GeSn2ZnO4 (P4mm)

This crystal was built from CdSn2ZnO4 (P4mm; itself made from SnO by substitution) by replacing Cd by Mg, then replacing Mg by Ge.

How was it computed?
VASP relaxed the cell in rev-vdW-DF2, with PBE PAW potentials (O, Zn, Ge_d, Sn_d), a 520 eV cutoff, Gaussian smearing of 0.1 eV. That geometry also served for r2SCAN+rVV10 (VASP).

Computing times, on virtual CPUs of a shared server
Method | k-points | One run
rev-vdW-DF2 (VASP) | 10×10×4 | 2.8 min on 2 CPUs
r2SCAN+rVV10 (VASP) | 10×10×4 | 16 min on 2 CPUs
One run is the wall time to compute the 8-atom cell from scratch, at fixed geometry with those k-points, plus any analysis of its bands, orbitals and charges, which differs between methods.

A machine-learned potential finds that this structure, once disturbed, distorts and gains at least 72 meV per atom.

Where are the atoms?
data_GeSn2ZnO4
_symmetry_space_group_name_H-M 'P4mm'
_symmetry_Int_Tables_number 99
_cell_length_a 3.816
_cell_length_b 3.816
_cell_length_c 9.248
_cell_angle_alpha 90
_cell_angle_beta 90
_cell_angle_gamma 90
loop_
_atom_site_label
_atom_site_fract_x
_atom_site_fract_y
_atom_site_fract_z
O1 0 0.5 0.0069
O2 0 0.5 0.5124
Zn1 0 0 0.0691
Ge1 0 0 0.6207
Sn1 0.5 0.5 0.3875
Sn2 0.5 0.5 0.884

Zn has 4 O at 1.99 Å; Sn has 4 O at 2.22 to 2.23 Å; Ge has 4 O at 2.15 Å.

What does the calculation predict?
Band gap (eV): rev-vdW-DF2 gives 1.41, r2SCAN+rVV10 gives 1.66
Formation energy (eV/atom): rev-vdW-DF2 gives −1.286
Volume per atom (Å³): rev-vdW-DF2 gives 16.84

In rev-vdW-DF2 the gap is indirect; the valence edge is mainly O p and Zn d.